Relaxed structures: BaRu2Ge2

One point defect at a time was put into BaRu2Ge2: Ge vacancy; Ru-on-Ge antisite; Ru interstitial. The perfect cell has 30 atoms. Its lattice was held, and the atoms relaxed.

A neutral Ge vacancy in BaRu2Ge2 (Fddd), 30-atom cell, relaxed in r2SCAN:
29
Lattice="0 5.2868 -6.3022 0 5.2868 6.3022 9.7235 -5.2868 0" pbc="T T T"
Ru 4.853 2.676 -4.712
Ru 0.187 5.37 -4.677
Ge 8.155 -0.754 -3.195
Ge 4.859 0.784 -3.167
Ba 1.621 2.645 -3.151
Ba 8.136 2.659 -3.156
Ge 4.81 4.533 -3.107
Ru 8.112 -2.611 -1.59
Ru 6.513 0.033 -1.59
Ru 4.844 2.634 -1.6
Ru 3.054 5.37 -1.625
Ru 1.579 7.751 -1.581
Ge 9.7 -3.414 0.013
Ge 6.482 -1.819 0
Ba 3.226 -0.002 -0.01
Ge 6.482 1.892 0
Ge 3.176 3.458 -0.045
Ba 0.015 5.285 0.01
Ba 6.482 5.304 0
Ge 3.265 7.159 -0.013
Ge 0.065 8.745 0.045
Ru 6.451 0.033 1.59
Ru 1.663 2.464 1.581
Ru 8.12 2.634 1.6
Ru 3.23 5.28 1.557
Ge 8.105 0.784 3.167
Ba 4.828 2.659 3.156
Ge 1.621 4.35 3.151
Ru 0.011 5.28 4.745

A neutral Ge vacancy in BaRu2Ge2 (Fddd), 30-atom cell, relaxed in PBEsol:
29
Lattice="0 5.247 -6.3517 0 5.247 6.3517 9.465 -5.247 0" pbc="T T T"
Ru 4.722 2.654 -4.726
Ru 0.215 5.341 -4.714
Ge 7.945 -0.732 -3.221
Ge 4.73 0.76 -3.197
Ba 1.577 2.625 -3.176
Ba 7.917 2.637 -3.179
Ge 4.675 4.515 -3.131
Ru 7.898 -2.593 -1.626
Ru 6.342 0.032 -1.58
Ru 4.709 2.612 -1.637
Ru 2.94 5.341 -1.637
Ru 1.523 7.671 -1.634
Ge 3.081 3.422 -0.05
Ge 9.441 -3.371 0.019
Ge 6.31 -1.822 0
Ba 3.152 0.003 -0.011
Ge 6.31 1.895 0
Ba 0.003 5.25 0.011
Ba 6.31 5.263 0
Ge 3.179 7.123 -0.019
Ge 0.074 8.669 0.05
Ru 3.137 5.243 1.54
Ru 6.278 0.032 1.58
Ru 1.632 2.424 1.634
Ru 7.91 2.612 1.637
Ge 7.89 0.76 3.197
Ba 4.703 2.637 3.179
Ge 1.577 4.33 3.176
Ru 0.018 5.243 4.811

A neutral Ru-on-Ge antisite in BaRu2Ge2 (Fddd), 30-atom cell, relaxed in r2SCAN:
30
Lattice="0 5.2868 -6.3022 0 5.2868 6.3022 9.7235 -5.2868 0" pbc="T T T"
Ru 0.004 5.278 -4.758
Ru 4.851 2.667 -4.715
Ge 8.068 -0.766 -3.169
Ge 4.838 0.784 -3.169
Ba 1.621 2.621 -3.151
Ba 8.118 2.653 -3.15
Ru 1.621 5.908 -3.151
Ge 4.896 4.521 -3.133
Ru 1.595 7.87 -1.663
Ru 8.113 -2.62 -1.587
Ru 6.464 0.013 -1.569
Ru 4.844 2.64 -1.592
Ru 3.237 5.278 -1.544
Ge 9.715 -3.369 0.017
Ge 6.482 -1.85 0
Ba 3.253 0.013 0.033
Ba 9.712 0.013 -0.033
Ge 6.482 1.878 0
Ge 3.246 3.399 0.035
Ge 9.718 3.399 -0.035
Ba 6.482 5.289 0
Ge 3.249 7.205 -0.017
Ru 3.218 5.316 1.523
Ru 6.501 0.013 1.569
Ru 8.121 2.64 1.592
Ru 1.646 2.583 1.663
Ge 8.127 0.784 3.169
Ba 4.847 2.653 3.15
Ge 1.621 4.533 3.151
Ru 0.023 5.316 4.779

A neutral Ru-on-Ge antisite in BaRu2Ge2 (Fddd), 30-atom cell, relaxed in PBEsol:
30
Lattice="0 5.247 -6.3517 0 5.247 6.3517 9.465 -5.247 0" pbc="T T T"
Ru 0.008 5.243 -4.844
Ru 4.725 2.649 -4.719
Ge 7.881 -0.732 -3.188
Ge 4.712 0.763 -3.186
Ba 1.577 2.6 -3.176
Ba 7.904 2.633 -3.176
Ge 4.739 4.515 -3.164
Ru 1.577 5.813 -3.176
Ru 1.559 7.786 -1.714
Ru 7.895 -2.598 -1.633
Ru 6.3 0.015 -1.555
Ru 4.708 2.628 -1.624
Ru 3.147 5.243 -1.508
Ge 9.451 -3.316 0.013
Ge 6.31 -1.853 0
Ba 3.165 0.018 0.031
Ba 9.455 0.018 -0.031
Ge 6.31 1.883 0
Ge 3.148 3.353 0.046
Ba 6.31 5.246 0
Ge 3.169 7.178 -0.013
Ge 0.007 8.6 -0.046
Ru 3.131 5.279 1.517
Ru 6.32 0.015 1.555
Ru 7.912 2.628 1.624
Ru 1.596 2.539 1.714
Ge 7.908 0.763 3.186
Ba 4.716 2.633 3.176
Ge 1.577 4.507 3.176
Ru 0.024 5.279 4.835

A neutral Ru interstitial in BaRu2Ge2 (Fddd), 30-atom cell, relaxed in r2SCAN:
31
Lattice="0 5.2868 -6.3022 0 5.2868 6.3022 9.7235 -5.2868 0" pbc="T T T"
Ru 9.685 0.062 -4.733
Ru 4.89 2.693 -4.722
Ge 5.036 0.793 -3.351
Ge 8.056 -0.744 -3.17
Ba 1.605 2.685 -3.144
Ba 8.088 2.674 -3.082
Ge 4.928 4.482 -3.065
Ge 1.525 6.152 -3.065
Ru 3.226 0.03 -1.983
Ru 8.088 -2.613 -1.626
Ru 6.39 -0.038 -1.573
Ru 4.757 2.56 -1.594
Ru 3.226 5.317 -1.569
Ru 1.696 8.074 -1.594
Ba 9.665 0.058 -0.055
Ba 6.512 5.29 -0.055
Ge 9.681 -3.353 0
Ge 6.496 -1.873 0
Ge 6.442 1.85 -0.023
Ge 3.187 3.436 -0.012
Ge 3.266 7.198 -0.012
Ge 0.01 8.784 -0.023
Ba 3.226 0.03 0.472
Ru 8.088 2.674 1.55
Ru 3.226 5.317 1.499
Ru 6.491 -0.001 1.569
Ru 1.562 2.655 1.58
Ge 1.417 4.555 2.952
Ge 8.121 0.805 3.132
Ba 4.848 2.663 3.158
Ru 0.063 5.386 4.729

A neutral Ru interstitial in BaRu2Ge2 (Fddd), 30-atom cell, relaxed in PBEsol:
31
Lattice="0 5.247 -6.3517 0 5.247 6.3517 9.465 -5.247 0" pbc="T T T"
Ru 9.423 0.066 -4.792
Ru 4.76 2.677 -4.729
Ge 4.953 0.764 -3.401
Ge 7.826 -0.72 -3.198
Ba 1.562 2.68 -3.178
Ba 7.873 2.654 -3.079
Ge 4.797 4.462 -3.086
Ge 1.484 6.092 -3.086
Ru 3.141 0.03 -2.007
Ru 7.873 -2.593 -1.668
Ru 4.613 2.523 -1.634
Ru 1.669 8.031 -1.634
Ru 6.193 -0.055 -1.549
Ru 3.141 5.277 -1.545
Ba 9.408 0.066 -0.071
Ba 6.338 5.241 -0.071
Ge 9.412 -3.297 0.01
Ge 6.334 -1.889 0.01
Ge 6.265 1.847 -0.025
Ge 3.104 3.396 -0.001
Ge 3.177 7.159 -0.001
Ge 0.017 8.708 -0.025
Ba 3.141 0.03 0.452
Ru 3.141 5.277 1.515
Ru 6.323 -0.006 1.559
Ru 1.521 2.63 1.623
Ru 7.873 2.654 1.582
Ge 1.328 4.543 2.951
Ge 7.92 0.781 3.154
Ba 4.72 2.628 3.174
Ru 0.088 5.362 4.802
